Relaxed structures: V3SnO8

In V3SnO8, one V atom in 6 (site 2 of 3) was replaced by Ta or Bi. All runs used one cell of 24 atoms, in which the atoms and the lattice relaxed.

Ta substituting for V (site 2 of 3) in V3SnO8 (P2), 1 in 6, spin-polarized, relaxed in r2SCAN:
24
Lattice="-4.5173 0 -4.994 4.6288 0 -4.9829 4.573 -5.5417 0.0056" pbc="T T T"
O 3.61 -3.919 -9.135
O 1.322 -2.58 -8.337
O 5.734 -5.292 -8.249
V 2.373 -0.955 -7.577
V 4.657 -3.74 -7.477
O 3.579 -5.292 -6.705
O 3.413 -2.487 -6.64
O 1.35 -1.237 -5.896
O 1.104 -3.956 -5.819
O 5.703 -3.919 -5.819
V 6.915 -2.813 -4.98
Ta 2.342 -2.738 -4.986
Sn 4.583 -0.001 -5.022
Sn 0.102 -0.001 -4.95
O 3.581 -3.956 -4.152
O -1.254 -1.269 -4.127
O 3.335 -1.237 -4.076
O 1.272 -2.487 -3.332
O 5.693 -5.278 -3.186
V 4.601 -3.652 -2.489
V 2.312 -0.955 -2.394
O 3.509 -5.278 -1.791
O 3.362 -2.58 -1.634
O 1.31 -1.269 -0.861

Ta substituting for V (site 2 of 3) in V3SnO8 (P2), 1 in 6, spin-polarized, relaxed in PBEsol:
24
Lattice="-4.4922 0 -4.9593 4.6011 0 -4.9465 4.5466 -5.5613 0.0064" pbc="T T T"
O 3.586 -3.923 -9.041
O 1.305 -2.561 -8.263
O 5.717 -5.286 -8.18
V 2.372 -0.974 -7.516
V 4.628 -3.768 -7.423
O 3.54 -5.286 -6.666
O 3.418 -2.502 -6.588
O 1.354 -1.263 -5.876
O 1.097 -3.982 -5.801
O 5.671 -3.923 -5.805
V -2.219 -2.775 -4.956
Sn 4.544 0 -4.962
Ta 2.328 -2.77 -4.95
Sn 0.111 0 -4.938
O 3.559 -3.982 -4.098
O -1.24 -1.276 -4.094
O 3.301 -1.263 -4.023
O 1.237 -2.502 -3.312
O 5.678 -5.298 -3.162
V 4.574 -3.684 -2.47
V 2.283 -0.974 -2.383
O 3.47 -5.298 -1.779
O 3.351 -2.561 -1.637
O 1.294 -1.276 -0.858

Bi substituting for V (site 2 of 3) in V3SnO8 (P2), 1 in 6, spin-polarized, relaxed in r2SCAN:
24
Lattice="-4.675 0 -4.9562 4.8723 0 -5.0256 4.7737 -5.5996 -0.0347" pbc="T T T"
O 3.947 -3.971 -9.123
O 6.119 -5.219 -8.401
O 1.572 -2.463 -8.342
V 2.552 -0.912 -7.583
V 4.922 -3.618 -7.521
O 3.745 -2.522 -6.874
O 3.724 -5.219 -6.641
O 3.434 -0.005 -6.49
O 0.784 -4.144 -6.285
O 1.239 -1.458 -6.081
O 5.896 -3.971 -5.92
Bi 2.485 -3.062 -5.008
V -2.288 -2.694 -4.974
Sn 0.181 -0.059 -5.043
Sn 4.79 -0.059 -4.973
O -1.259 -1.206 -4.155
O 3.732 -1.458 -3.936
O 4.187 -4.144 -3.731
O 1.537 -0.005 -3.527
O 1.226 -2.522 -3.143
V 4.823 -3.095 -2.53
V 2.419 -0.912 -2.433
O 3.399 -2.463 -1.674
O 1.357 -1.206 -0.836

Bi substituting for V (site 2 of 3) in V3SnO8 (P2), 1 in 6, spin-polarized, relaxed in PBEsol:
24
Lattice="-4.6696 0 -4.8965 4.8848 0 -4.9822 4.7772 -5.5494 -0.0428" pbc="T T T"
O 3.938 -3.889 -9.062
O 6.135 -5.185 -8.329
O 1.609 -2.456 -8.327
V 2.569 -0.912 -7.571
V 4.939 -3.575 -7.452
O 3.747 -2.446 -6.783
O 3.742 -5.185 -6.575
O 8.103 -5.5 -6.447
O 0.792 -4.13 -6.207
O 1.231 -1.488 -6.112
O 5.939 -3.889 -5.842
Bi 2.496 -3.101 -4.961
Sn 0.252 -0.071 -4.974
V -2.281 -2.753 -4.918
Sn 4.741 -0.071 -4.948
O -1.269 -1.184 -4.08
O 3.762 -1.488 -3.809
O 4.201 -4.13 -3.714
O 6.443 -5.5 -3.56
O 1.246 -2.446 -3.139
V 4.831 -3.031 -2.513
V 2.423 -0.912 -2.351
O 3.383 -2.456 -1.595
O 1.376 -1.184 -0.86
